Relaxed structures: WMoN2

The amount of V in WMoN2 was varied, by putting it in place of one W atom (site 2 of 3) in cells of 36 and 24 atoms. In each cell the atoms and the lattice relaxed.

WMoN2 (P3m1), relaxed in PBE (VASP):
{"group": "P3m1", "cell": {"a": 2.937, "c": 19.08}, "sites": [["Mo", "1b", "1/3", "2/3", 0.4494], ["Mo", "1b", "1/3", "2/3", 0.7832], ["Mo", "1c", "2/3", "1/3", 0.947], ["N", "1b", "1/3", "2/3", 0.0084], ["N", "1b", "1/3", "2/3", 0.3447], ["N", "1b", "1/3", "2/3", 0.678], ["N", "1c", "2/3", "1/3", 0.1766], ["N", "1c", "2/3", "1/3", 0.5105], ["N", "1c", "2/3", "1/3", 0.8431], ["W", "1b", "1/3", "2/3", 0.1127], ["W", "1c", "2/3", "1/3", 0.2818], ["W", "1c", "2/3", "1/3", 0.6147]]}

V substituting for W (site 2 of 3) in WMoN2 (P3m1), 11.1% V, relaxed in PBE (VASP):
{"group": "P31m", "cell": {"a": 5.105, "c": 18.876}, "sites": [["Mo", "1a", 0, 0, 0.0523], ["Mo", "2b", "1/3", "2/3", 0.0511], ["Mo", "3c", 0, 0.6659, 0.2169], ["Mo", "3c", 0, 0.6674, 0.554], ["N", "1a", 0, 0, 0.1569], ["N", "1a", 0, 0, 0.4915], ["N", "1a", 0, 0, 0.8182], ["N", "2b", "1/3", "2/3", 0.156], ["N", "2b", "1/3", "2/3", 0.4916], ["N", "2b", "1/3", "2/3", 0.8204], ["N", "3c", 0, 0.6666, 0.3232], ["N", "3c", 0, 0.6696, 0.9901], ["N", "3c", 0, 0.6734, 0.6596], ["V", "1a", 0, 0, 0.7154], ["W", "1a", 0, 0, 0.3866], ["W", "2b", "1/3", "2/3", 0.3867], ["W", "2b", "1/3", "2/3", 0.716], ["W", "3c", 0, 0.6695, 0.8847]]}

V substituting for W (site 2 of 3) in WMoN2 (P3m1), 16.7% V, spin-polarized, relaxed in PBE (VASP):
24
Lattice="2.9513 0 0 -1.4757 2.5559 0 0 0 37.548" pbc="T T T"
N 0 1.704 0.316
W 0 1.704 2.303
N 1.476 0.852 3.533
V 1.476 0.852 5.41
N 0 1.704 6.229
Mo 0 1.704 8.223
N 1.476 0.852 9.409
W 1.476 0.852 11.387
N 0 1.704 12.576
Mo 0 1.704 14.587
N 1.476 0.852 15.727
Mo 1.476 0.852 17.706
N 0 1.704 18.861
W 0 1.704 20.847
N 1.476 0.852 22.061
W 1.476 0.852 24.067
N 0 1.704 25.255
Mo 0 1.704 27.252
N 1.476 0.852 28.409
W 1.476 0.852 30.394
N 0 1.704 31.589
Mo 0 1.704 33.597
N 1.476 0.852 34.736
Mo 1.476 0.852 36.714
